Relaxed structures: NaSrAs

In NaSrAs, every As atom was replaced by P, Sb or Bi. Each began in the structure of NaSrAs, and the atoms and the lattice relaxed within its symmetry.

NaSrAs (F-43m), relaxed in PBEsol (VASP):
{"group": "F-43m", "cell": {"a": 7.145}, "sites": [["As", "4c", 0.25, 0.25, 0.25], ["Na", "4a", 0, 0, 0], ["Sr", "4b", 0, 0, 0.5]]}

NaSrAs (F-43m), relaxed in PBEsol+D3 (GPAW):
{"group": "F-43m", "cell": {"a": 7.106}, "sites": [["As", "4c", 0.25, 0.25, 0.25], ["Na", "4a", 0, 0, 0], ["Sr", "4b", 0, 0, 0.5]]}

NaSrAs (F-43m), relaxed in MS2 (GPAW):
{"group": "F-43m", "cell": {"a": 7.185}, "sites": [["As", "4c", 0.25, 0.25, 0.25], ["Na", "4a", 0, 0, 0], ["Sr", "4b", 0, 0, 0.5]]}

NaSrAs (F-43m), relaxed in TM (VASP):
{"group": "F-43m", "cell": {"a": 7.149}, "sites": [["As", "4c", 0.25, 0.25, 0.25], ["Na", "4a", 0, 0, 0], ["Sr", "4b", 0, 0, 0.5]]}

NaSrP (F-43m), relaxed in PBEsol (VASP):
{"group": "F-43m", "cell": {"a": 6.98}, "sites": [["Na", "4a", 0, 0, 0], ["P", "4c", 0.25, 0.25, 0.25], ["Sr", "4b", 0, 0, 0.5]]}

NaSrP (F-43m), relaxed in PBEsol+D3 (GPAW):
{"group": "F-43m", "cell": {"a": 6.948}, "sites": [["Na", "4a", 0, 0, 0], ["P", "4c", 0.25, 0.25, 0.25], ["Sr", "4b", 0, 0, 0.5]]}

NaSrP (F-43m), relaxed in MS2 (GPAW):
{"group": "F-43m", "cell": {"a": 7.021}, "sites": [["Na", "4a", 0, 0, 0], ["P", "4c", 0.25, 0.25, 0.25], ["Sr", "4b", 0, 0, 0.5]]}

NaSrP (F-43m), relaxed in TM (VASP):
{"group": "F-43m", "cell": {"a": 6.965}, "sites": [["Na", "4a", 0, 0, 0], ["P", "4c", 0.25, 0.25, 0.25], ["Sr", "4b", 0, 0, 0.5]]}

NaSrSb (F-43m), relaxed in PBEsol+D3 (GPAW):
{"group": "F-43m", "cell": {"a": 7.513}, "sites": [["Na", "4a", 0, 0, 0], ["Sb", "4c", 0.25, 0.25, 0.25], ["Sr", "4b", 0, 0, 0.5]]}

NaSrSb (F-43m), relaxed in MS2 (GPAW):
{"group": "F-43m", "cell": {"a": 7.613}, "sites": [["Na", "4a", 0, 0, 0], ["Sb", "4c", 0.25, 0.25, 0.25], ["Sr", "4b", 0, 0, 0.5]]}

NaSrSb (F-43m), relaxed in TM (VASP):
{"group": "F-43m", "cell": {"a": 7.583}, "sites": [["Na", "4a", 0, 0, 0], ["Sb", "4c", 0.25, 0.25, 0.25], ["Sr", "4b", 0, 0, 0.5]]}

NaSrBi (F-43m), relaxed in PBEsol (VASP):
{"group": "F-43m", "cell": {"a": 7.689}, "sites": [["Bi", "4c", 0.25, 0.25, 0.25], ["Na", "4a", 0, 0, 0], ["Sr", "4b", 0, 0, 0.5]]}

NaSrBi (F-43m), relaxed in PBEsol+D3 (GPAW):
{"group": "F-43m", "cell": {"a": 7.632}, "sites": [["Bi", "4c", 0.25, 0.25, 0.25], ["Na", "4a", 0, 0, 0], ["Sr", "4b", 0, 0, 0.5]]}

NaSrBi (F-43m), relaxed in MS2 (GPAW):
{"group": "F-43m", "cell": {"a": 7.741}, "sites": [["Bi", "4c", 0.25, 0.25, 0.25], ["Na", "4a", 0, 0, 0], ["Sr", "4b", 0, 0, 0.5]]}

NaSrBi (F-43m), relaxed in TM (VASP):
{"group": "F-43m", "cell": {"a": 7.702}, "sites": [["Bi", "4c", 0.25, 0.25, 0.25], ["Na", "4a", 0, 0, 0], ["Sr", "4b", 0, 0, 0.5]]}

NaSrSb (F-43m), held on the lattice of NaSrAs, relaxed in r2SCAN (VASP):
{"group": "F-43m", "cell": {"a": 7.199}, "sites": [["Na", "4a", 0, 0, 0], ["Sb", "4c", 0.25, 0.25, 0.25], ["Sr", "4b", 0, 0, 0.5]]}

NaSrSb (F-43m), held on the lattice of NaSrAs, relaxed in PBEsol (VASP):
{"group": "F-43m", "cell": {"a": 7.145}, "sites": [["Na", "4a", 0, 0, 0], ["Sb", "4c", 0.25, 0.25, 0.25], ["Sr", "4b", 0, 0, 0.5]]}

NaSrSb (F-43m), held on the lattice of NaSrAs, relaxed in PBEsol+D3 (GPAW):
{"group": "F-43m", "cell": {"a": 7.106}, "sites": [["Na", "4a", 0, 0, 0], ["Sb", "4c", 0.25, 0.25, 0.25], ["Sr", "4b", 0, 0, 0.5]]}

NaSrSb (F-43m), held on the lattice of NaSrAs, relaxed in MS2 (GPAW):
{"group": "F-43m", "cell": {"a": 7.185}, "sites": [["Na", "4a", 0, 0, 0], ["Sb", "4c", 0.25, 0.25, 0.25], ["Sr", "4b", 0, 0, 0.5]]}

NaSrSb (F-43m), held on the lattice of NaSrAs, relaxed in TM (VASP):
{"group": "F-43m", "cell": {"a": 7.149}, "sites": [["Na", "4a", 0, 0, 0], ["Sb", "4c", 0.25, 0.25, 0.25], ["Sr", "4b", 0, 0, 0.5]]}
